Relaxed structures: PtGa2

A uniaxial stress strained PtGa2 along [001]. Positive strain is tensile. The atoms and the rest of the lattice relaxed, so that the only stress is the imposed one.

PtGa2 (Fm-3m), relaxed in rVV10 (VASP):
{"group": "Fm-3m", "cell": {"a": 6.087}, "sites": [["Ga", "8c", 0.25, 0.25, 0.25], ["Pt", "4a", 0, 0, 0]]}

PtGa2 (Fm-3m), relaxed in TPSS (VASP):
{"group": "Fm-3m", "cell": {"a": 5.957}, "sites": [["Ga", "8c", 0.25, 0.25, 0.25], ["Pt", "4a", 0, 0, 0]]}

PtGa2 (Fm-3m), relaxed in HSE06 (our DFT code):
{"group": "Fm-3m", "cell": {"a": 5.946}, "sites": [["Ga", "8c", 0.25, 0.25, 0.25], ["Pt", "4a", 0, 0, 0]]}

PtGa2 (Fm-3m), -1% uniaxial strain along [001], relaxed in r2SCAN (our DFT code):
{"group": "I4/mmm", "cell": {"a": 4.214, "c": 5.874}, "sites": [["Ga", "4d", 0, 0.5, 0.25], ["Pt", "2a", 0, 0, 0]]}

PtGa2 (Fm-3m), -1% uniaxial strain along [001], relaxed in PBEsol (our DFT code):
{"group": "I4/mmm", "cell": {"a": 4.204, "c": 5.86}, "sites": [["Ga", "4d", 0, 0.5, 0.25], ["Pt", "2a", 0, 0, 0]]}

PtGa2 (Fm-3m), -1% uniaxial strain along [001], relaxed in rVV10 (VASP):
{"group": "I4/mmm", "cell": {"a": 4.324, "c": 6.026}, "sites": [["Ga", "4d", 0, 0.5, 0.25], ["Pt", "2a", 0, 0, 0]]}

PtGa2 (Fm-3m), -1% uniaxial strain along [001], relaxed in TPSS (VASP):
{"group": "I4/mmm", "cell": {"a": 4.231, "c": 5.897}, "sites": [["Ga", "4d", 0, 0.5, 0.25], ["Pt", "2a", 0, 0, 0]]}

PtGa2 (Fm-3m), -1% uniaxial strain along [001], relaxed in HSE06 (our DFT code):
{"group": "I4/mmm", "cell": {"a": 4.223, "c": 5.887}, "sites": [["Ga", "4d", 0, 0.5, 0.25], ["Pt", "2a", 0, 0, 0]]}

PtGa2 (Fm-3m), +1% uniaxial strain along [001], relaxed in r2SCAN (our DFT code):
{"group": "I4/mmm", "cell": {"a": 4.176, "c": 5.993}, "sites": [["Ga", "4d", 0, 0.5, 0.25], ["Pt", "2a", 0, 0, 0]]}

PtGa2 (Fm-3m), +1% uniaxial strain along [001], relaxed in PBEsol (our DFT code):
{"group": "I4/mmm", "cell": {"a": 4.167, "c": 5.979}, "sites": [["Ga", "4d", 0, 0.5, 0.25], ["Pt", "2a", 0, 0, 0]]}

PtGa2 (Fm-3m), +1% uniaxial strain along [001], relaxed in rVV10 (VASP):
{"group": "I4/mmm", "cell": {"a": 4.285, "c": 6.148}, "sites": [["Ga", "4d", 0, 0.5, 0.25], ["Pt", "2a", 0, 0, 0]]}

PtGa2 (Fm-3m), +1% uniaxial strain along [001], relaxed in TPSS (VASP):
{"group": "I4/mmm", "cell": {"a": 4.193, "c": 6.016}, "sites": [["Ga", "4d", 0, 0.5, 0.25], ["Pt", "2a", 0, 0, 0]]}

PtGa2 (Fm-3m), +1% uniaxial strain along [001], relaxed in HSE06 (our DFT code):
{"group": "I4/mmm", "cell": {"a": 4.187, "c": 6.006}, "sites": [["Ga", "4d", 0, 0.5, 0.25], ["Pt", "2a", 0, 0, 0]]}

PtGa2 (Fm-3m), +2% uniaxial strain along [001], relaxed in r2SCAN (our DFT code):
{"group": "I4/mmm", "cell": {"a": 4.157, "c": 6.052}, "sites": [["Ga", "4d", 0, 0.5, 0.25], ["Pt", "2a", 0, 0, 0]]}

PtGa2 (Fm-3m), +2% uniaxial strain along [001], relaxed in PBEsol (our DFT code):
{"group": "I4/mmm", "cell": {"a": 4.148, "c": 6.038}, "sites": [["Ga", "4d", 0, 0.5, 0.25], ["Pt", "2a", 0, 0, 0]]}

PtGa2 (Fm-3m), +2% uniaxial strain along [001], relaxed in rVV10 (VASP):
{"group": "I4/mmm", "cell": {"a": 4.266, "c": 6.209}, "sites": [["Ga", "4d", 0, 0.5, 0.25], ["Pt", "2a", 0, 0, 0]]}

PtGa2 (Fm-3m), +2% uniaxial strain along [001], relaxed in TPSS (VASP):
{"group": "I4/mmm", "cell": {"a": 4.174, "c": 6.076}, "sites": [["Ga", "4d", 0, 0.5, 0.25], ["Pt", "2a", 0, 0, 0]]}

PtGa2 (Fm-3m), +2% uniaxial strain along [001], relaxed in HSE06 (our DFT code):
{"group": "I4/mmm", "cell": {"a": 4.169, "c": 6.065}, "sites": [["Ga", "4d", 0, 0.5, 0.25], ["Pt", "2a", 0, 0, 0]]}

PtGa2 (Fm-3m), +2% uniaxial strain along [001], other dimensions held, relaxed in r2SCAN (our DFT code):
{"group": "I4/mmm", "cell": {"a": 4.195, "c": 6.052}, "sites": [["Ga", "4d", 0, 0.5, 0.25], ["Pt", "2a", 0, 0, 0]]}

PtGa2 (Fm-3m), +2% uniaxial strain along [001], other dimensions held, relaxed in PBEsol (our DFT code):
{"group": "I4/mmm", "cell": {"a": 4.186, "c": 6.038}, "sites": [["Ga", "4d", 0, 0.5, 0.25], ["Pt", "2a", 0, 0, 0]]}

PtGa2 (Fm-3m), +2% uniaxial strain along [001], other dimensions held, relaxed in rVV10 (VASP):
{"group": "I4/mmm", "cell": {"a": 4.304, "c": 6.209}, "sites": [["Ga", "4d", 0, 0.5, 0.25], ["Pt", "2a", 0, 0, 0]]}

PtGa2 (Fm-3m), +2% uniaxial strain along [001], other dimensions held, relaxed in TPSS (VASP):
{"group": "I4/mmm", "cell": {"a": 4.212, "c": 6.076}, "sites": [["Ga", "4d", 0, 0.5, 0.25], ["Pt", "2a", 0, 0, 0]]}

PtGa2 (Fm-3m), +2% uniaxial strain along [001], other dimensions held, relaxed in HSE06 (our DFT code):
{"group": "I4/mmm", "cell": {"a": 4.205, "c": 6.065}, "sites": [["Ga", "4d", 0, 0.5, 0.25], ["Pt", "2a", 0, 0, 0]]}
